Crystal record: TiCuSi (P63/mmc)

This crystal was built from HfCuSn (P63/mmc) by replacing Sn by Si, then replacing Hf by Ti.

r2SCAN: meta-GGA DFT (our DFT code), gave the structure
HSE06: hybrid DFT (our DFT code), relaxed for itself
PBEsol: plane-wave DFT (our DFT code), relaxed for itself

Computing times, on virtual CPUs of a shared Intel Xeon server
Method | k-points | One run
r2SCAN (our DFT code) | 11×11×6 | 68 s on 1 CPU
PBEsol (our DFT code) | 11×11×6 | 70 s on 1 CPU
r2SCAN (our DFT code, second run) | 11×11×6 | 44 s on 1 CPU
OFR2 (VASP) | 11×11×6 | not given
HSE06 (our DFT code) | 9×9×5 | 58 s on 4 CPUs
HSE12s (our DFT code) | 9×9×5 | 81 s on 4 CPUs
RPA@r2SCAN (VASP) | n/a | not given
One run is the wall time to compute the 6-atom cell from scratch, at fixed geometry with those k-points, plus any analysis of its bands, orbitals and charges, which differs between methods. The RPA's time for a cell covers about twenty starts of its program, on the primitive cell and several k-meshes, which count as one run.

A machine-learned potential finds that this structure, once disturbed, distorts and gains at least 67 meV per atom. HSE06 tends to make a metal's bands too wide and its moments too large, so a GGA is often nearer to measurement. The density of states is a broadened average over interpolated bands, and can be 20% or more from the value at the Fermi level itself.

Hexagonal, P63/mmc (No. 194), with a = 4.002 Å, c = 5.861 Å
Cu 2c (1/3, 2/3, 1/4)
Si 2d (2/3, 1/3, 1/4)
Ti 2a (0, 0, 0)

Formation energy (eV/atom): r2SCAN gives −0.514, HSE06 gives −0.497, PBEsol gives −0.558
Volume per atom (Å³): r2SCAN gives 13.55, HSE06 gives 13.55, PBEsol gives 13.34
Bulk modulus (GPa): r2SCAN gives 158, HSE06 gives 158, PBEsol gives 161
Density of states at E_F (states/eV per atom): r2SCAN gives 0.39, HSE06 gives 0.30, PBEsol gives 0.42
Shear modulus (GPa): r2SCAN gives 93, HSE06 gives 90, PBEsol gives 95
Debye temperature from elasticity (K): r2SCAN gives 560, HSE06 gives 550, PBEsol gives 566

It has no band gap in r2SCAN, and the states at the Fermi level are mainly Ti d. It has none in HSE06 or HSE12s either. The machine-learned potential SevenNet-0 disagrees on the shear modulus, giving 64 GPa.

At 0 K, PBEsol finds it unstable, with imaginary vibration at the zone centre (down to 61i cm⁻¹). The RPA's numerical error is about 5 meV per atom in a crystal with a clear gap and 15 in one without, or at times three times that, so it doesn't resolve smaller differences. In RPA@r2SCAN (VASP), at the r2SCAN geometry, this crystal's formation energy from the elements is −0.442 eV/atom.